Relaxed structures: Hg3S2Se

In Hg3S2Se, every Hg atom was replaced by Zn or Cd. Each began in the structure of Hg3S2Se, and the atoms and the lattice relaxed within its symmetry.

Hg3S2Se (C2), relaxed in PBE+D4 (VASP):
{"group": "C2", "cell": {"a": 7.352, "b": 4.18, "c": 9.6, "beta": 90.86}, "sites": [["Hg", "2b", 0, 0.2941, 0.5], ["Hg", "4c", 0.154, 0.8509, 0.8279], ["S", "4c", 0.2488, 0.2625, 0.6646], ["Se", "2a", 0, 0.4791, 0]]}

Hg3S2Se (C2), relaxed in r2SCAN+rVV10 (VASP):
{"group": "C2", "cell": {"a": 7.352, "b": 4.212, "c": 9.636, "beta": 90.5}, "sites": [["Hg", "2b", 0, 0.2816, 0.5], ["Hg", "4c", 0.1457, 0.8591, 0.8276], ["S", "4c", 0.2451, 0.2546, 0.664], ["Se", "2a", 0, 0.4911, 0]]}

Hg3S2Se (C2), relaxed in PBE+D3 (CP2K):
{"group": "C2", "cell": {"a": 7.402, "b": 4.181, "c": 9.633, "beta": 91.23}, "sites": [["Hg", "2b", 0, 0.2975, 0.5], ["Hg", "4c", 0.1589, 0.8457, 0.8283], ["S", "4c", 0.2468, 0.265, 0.6658], ["Se", "2a", 0, 0.481, 0]]}

Zn3S2Se (started in C222), relaxed in PBE+D4 (VASP):
{"group": "C2", "cell": {"a": 6.673, "b": 3.791, "c": 8.792, "beta": 90.0}, "sites": [["S", "4c", 0.2499, 0.2499, 0.6614], ["Se", "2a", 0, 0.4999, 0], ["Zn", "2b", 0, 0.5004, 0.5], ["Zn", "4c", 0.25, 0.2499, 0.1764]]}

Cd3S2Se (C2), relaxed in PBE+D3(BJ) (Quantum ESPRESSO) (doubtful):
{"group": "C2", "cell": {"a": 6.922, "b": 3.974, "c": 9.605, "beta": 90.17}, "sites": [["Cd", "2b", 0, 0.3925, 0.5], ["Cd", "4c", 0.1801, 0.8153, 0.8263], ["S", "4c", 0.2178, 0.7861, 0.3363], ["Se", "2a", 0, 0.4047, 0]]}

Cd3S2Se (C2), relaxed in PBE+D4 (VASP):
{"group": "C2", "cell": {"a": 6.916, "b": 3.973, "c": 9.608, "beta": 90.23}, "sites": [["Cd", "2b", 0, 0.3933, 0.5], ["Cd", "4c", 0.1791, 0.8158, 0.8263], ["S", "4c", 0.217, 0.7868, 0.3361], ["Se", "2a", 0, 0.4016, 0]]}

Cd3S2Se (C2), relaxed in PBE+D3 (CP2K):
{"group": "C2", "cell": {"a": 7.133, "b": 4.044, "c": 9.717, "beta": 90.06}, "sites": [["Cd", "2b", 0, 0.5447, 0.5], ["Cd", "4c", 0.225, 0.2249, 0.1745], ["S", "4c", 0.2401, 0.238, 0.6616], ["Se", "2a", 0, 0.5295, 0]]}

Cd3S2Se (C2), held on the lattice of Hg3S2Se, relaxed in PBE+D4 (VASP):
{"group": "C2", "cell": {"a": 7.351, "b": 4.181, "c": 9.597, "beta": 90.84}, "sites": [["Cd", "2b", 0, 0.5103, 0.5], ["Cd", "4c", 0.2433, 0.2417, 0.1751], ["S", "4c", 0.2491, 0.2473, 0.6615], ["Se", "2a", 0, 0.5117, 0]]}
